Relaxed structures: NbSe2

In NbSe2, one Se atom in 24 (site 2 of 2) was replaced by As or Sb. All runs used one cell of 36 atoms, in which the atoms and the lattice relaxed.

As substituting for Se (site 2 of 2) in NbSe2 (Cm), 1 in 24, relaxed in r2SCAN+D3(BJ):
36
Lattice="6.9181 -1.9959 6.3755 -1.7306 -6.9892 -6.3755 3.4459 7.9795 -6.3621" pbc="T T T"
Se 1.746 -3.007 -8.03
Se 3.422 -0.021 -7.978
Nb -0.016 -3.923 -6.364
Nb 1.614 -1.065 -6.342
Nb 5.156 -1.054 -6.336
Nb 3.394 1.997 -6.336
Se 3.45 5.985 -4.752
Se 0.017 -5.98 -4.708
Se 1.746 -3.019 -4.677
Se 5.167 -3.02 -4.669
Se 3.426 -0.018 -4.711
Se 6.883 -0.002 -4.701
Se 1.698 2.989 -4.669
Se 5.169 2.967 -4.701
As 5.177 -4.998 -1.694
Se 6.916 -1.976 -1.655
Se 5.188 0.999 -1.694
Se 8.63 0.985 -1.654
Se 6.898 3.987 -1.654
Se 3.426 -7.993 -1.638
Se 1.708 -5.017 -1.638
Se 0.009 -1.991 -1.595
Se 3.479 -1.983 -1.635
Se 1.751 1.009 -1.635
Nb 5.198 -8.893 0.017
Nb 3.551 -5.936 -0.011
Nb 1.814 -3.032 0.017
Nb 5.242 -3.043 0.011
Nb 3.515 0.033 0.022
Nb 6.871 0.045 0.02
Nb 5.204 2.933 0.02
Nb 8.578 2.956 0.02
Se 5.198 -4.986 1.731
Se 3.477 -1.986 1.667
Se 6.906 -1.969 1.698
Se 5.191 1 1.735

As substituting for Se (site 2 of 2) in NbSe2 (Cm), 1 in 24, relaxed in rVV10:
36
Lattice="7.0139 -2.0212 6.4243 -1.7566 -7.0848 -6.4243 3.4958 8.089 -6.4105" pbc="T T T"
Se 1.76 -3.046 -8.11
Se 3.473 -0.018 -8.063
Nb -0.022 -3.994 -6.409
Nb 1.646 -1.073 -6.393
Nb 5.233 -1.056 -6.385
Nb 3.455 2.024 -6.385
Se 3.501 6.068 -4.769
Se 0.015 -6.062 -4.714
Se 1.761 -3.056 -4.695
Se 5.236 -3.061 -4.694
Se 3.476 -0.017 -4.728
Se 6.985 0 -4.716
Se 1.72 3.029 -4.694
Se 5.245 3.014 -4.716
Se 3.481 -8.098 -1.668
Se 1.737 -5.078 -1.668
As 5.251 -5.062 -1.733
Se 3.525 -2.009 -1.675
Se 7.009 -2.01 -1.686
Se 1.775 1.022 -1.675
Se 5.257 1.012 -1.719
Se 8.75 1.001 -1.68
Se 6.994 4.041 -1.68
Se 0.012 -2.016 -1.629
Nb 5.277 -9.012 0.018
Nb 3.595 -6.018 -0.003
Nb 1.844 -3.065 0.018
Nb 5.297 -3.079 0.015
Nb 3.541 0.021 0.024
Nb 6.965 0.035 0.019
Nb 5.265 2.979 0.019
Nb 8.716 3.009 0.019
Se 3.524 -2.013 1.711
Se 7 -2.003 1.73
Se 5.269 -5.052 1.762
Se 5.261 1.014 1.76

As substituting for Se (site 2 of 2) in NbSe2 (Cm), 1 in 24, relaxed in HSE06+D3(BJ):
36
Lattice="6.7744 -1.9574 6.1151 -1.6921 -6.8455 -6.1151 3.3589 7.8079 -6.091" pbc="T T T"
Se 1.7 -2.94 -7.781
Se 3.345 -0.025 -7.72
Nb 0.014 -3.829 -6.091
Nb 1.564 -1.053 -6.08
Nb 5.019 -1.049 -6.067
Nb 3.295 1.937 -6.067
Se 3.355 5.85 -4.5
Se 0.02 -5.856 -4.445
Se 1.707 -2.959 -4.399
Se 5.04 -2.979 -4.401
Se 3.344 -0.026 -4.439
Se 6.718 -0.013 -4.44
Se 1.635 2.92 -4.401
Se 5.042 2.89 -4.44
As 5.067 -4.899 -1.715
Se 6.773 -1.949 -1.666
Se 5.076 0.975 -1.711
Se 8.434 0.952 -1.656
Se 6.735 3.894 -1.656
Se 3.352 -7.827 -1.626
Se 1.674 -4.92 -1.626
Se 0.009 -1.951 -1.583
Se 3.417 -1.944 -1.629
Se 1.719 0.996 -1.629
Nb 5.104 -8.696 0.019
Nb 3.504 -5.802 0.001
Nb 1.798 -2.969 0.019
Nb 5.16 -2.965 0.024
Nb 3.464 0.044 0.027
Nb 6.7 0.039 0.021
Nb 5.078 2.848 0.021
Nb 8.362 2.871 0.024
Se 5.102 -4.879 1.73
Se 3.407 -1.946 1.67
Se 6.76 -1.934 1.716
Se 5.082 0.978 1.756

Sb substituting for Se (site 2 of 2) in NbSe2 (Cm), 1 in 24, relaxed in r2SCAN+D3(BJ):
36
Lattice="6.8858 -1.9933 6.4038 -1.7166 -6.96 -6.4038 3.4546 7.9634 -6.4192" pbc="T T T"
Se 1.672 -2.986 -8.073
Se 3.42 -0.015 -8.067
Nb 3.381 -3.93 -6.409
Nb 1.679 -1.02 -6.388
Nb 5.217 -0.877 -6.407
Nb 8.606 -0.927 -6.38
Nb 3.572 1.972 -6.407
Nb 5.223 4.932 -6.38
Nb -0.087 -3.956 -6.328
Nb 6.897 1.992 -6.304
Se 5.177 -2.967 -4.809
Se 1.742 2.982 -4.809
Se 0.023 -5.957 -4.7
Se 1.702 -2.992 -4.702
Se 3.428 -0.01 -4.749
Se 6.901 0.009 -4.67
Se 5.181 2.988 -4.67
Se 3.482 5.99 -4.732
Sb 5.186 -4.964 -2.073
Se 3.479 -7.918 -1.661
Se 1.775 -4.966 -1.661
Se 6.859 -2.037 -1.67
Se 0.053 -1.959 -1.647
Se 3.45 -2.01 -1.635
Se 1.707 1.008 -1.635
Se 5.166 0.993 -1.639
Se 8.636 0.985 -1.63
Se 6.894 4.002 -1.63
Nb 6.896 -0.084 -0.005
Nb 3.405 -0.024 0.018
Nb 8.707 3.037 -0.015
Nb 5.139 -3.075 0.076
Se 5.186 1.005 1.614
Se 3.461 -1.979 1.704
Se 6.869 -2.007 1.702
Se 5.142 -4.99 1.776

Sb substituting for Se (site 2 of 2) in NbSe2 (Cm), 1 in 24, relaxed in rVV10:
36
Lattice="6.9878 -2.0244 6.4833 -1.7407 -7.0639 -6.4833 3.4786 8.0672 -6.476" pbc="T T T"
Se 1.688 -3.034 -8.17
Se 3.464 -0.02 -8.157
Nb 3.425 -4.015 -6.485
Nb 1.69 -1.044 -6.454
Nb 5.282 -0.918 -6.471
Nb 3.595 2.004 -6.471
Nb -0.082 -4.035 -6.386
Nb 8.711 -0.967 -6.437
Nb 6.993 2.017 -6.357
Nb 5.267 4.998 -6.437
Se 5.231 -3.027 -4.85
Se 1.743 3.015 -4.85
Se 3.469 -0.017 -4.788
Se 3.502 6.061 -4.753
Se 0.015 -6.052 -4.731
Se 1.727 -3.042 -4.738
Se 6.98 -0.004 -4.7
Se 5.235 3.018 -4.7
Sb 5.245 -5.05 -2.099
Se 3.539 -8.036 -1.695
Se 1.806 -5.035 -1.695
Se 6.954 -2.075 -1.687
Se 0.056 -1.987 -1.689
Se 3.501 -2.045 -1.666
Se 1.729 1.025 -1.666
Se 5.221 0.995 -1.672
Se 8.745 0.99 -1.653
Se 6.979 4.049 -1.653
Nb 6.972 -0.08 -0.002
Nb 3.438 -0.034 0.023
Nb 8.82 3.072 -0.001
Nb 5.202 -3.107 0.097
Se 6.966 -2.038 1.745
Se 5.239 1.005 1.655
Se 5.225 -5.062 1.821
Se 3.504 -2.015 1.752

Sb substituting for Se (site 2 of 2) in NbSe2 (Cm), 1 in 24, relaxed in HSE06+D3(BJ):
36
Lattice="6.73 -1.951 6.139 -1.6754 -6.8039 -6.139 3.377 7.7863 -6.1568" pbc="T T T"
Se 1.622 -2.911 -7.838
Se 3.341 -0.017 -7.815
Nb 3.261 -3.823 -6.151
Nb -0.077 -3.855 -6.057
Nb 1.64 -0.999 -6.125
Nb 8.388 -0.884 -6.113
Nb 5.087 -0.838 -6.142
Nb 3.503 1.906 -6.142
Nb 5.114 4.788 -6.113
Nb 6.748 1.951 -6.038
Se 5.055 -2.906 -4.56
Se 1.696 2.912 -4.56
Se 3.346 -0.014 -4.471
Se 3.414 5.862 -4.478
Se 0.022 -5.821 -4.441
Se 1.657 -2.922 -4.417
Se 6.74 0.017 -4.397
Se 5.07 2.91 -4.397
Sb 5.105 -4.835 -2.102
Se 3.399 -7.731 -1.671
Se 1.744 -4.864 -1.671
Se 6.705 -2.009 -1.699
Se 3.377 -1.965 -1.626
Se 0.063 -1.909 -1.634
Se 1.672 0.988 -1.626
Se 5.06 0.976 -1.638
Se 8.447 0.954 -1.625
Se 6.734 3.92 -1.625
Nb 6.735 -0.134 -0.012
Nb 3.344 -0.015 0.021
Nb 8.504 2.964 -0.015
Nb 5.038 -3.008 0.082
Se 5.092 0.994 1.597
Se 6.713 -1.973 1.722
Se 3.385 -1.94 1.698
Se 5.025 -4.881 1.794
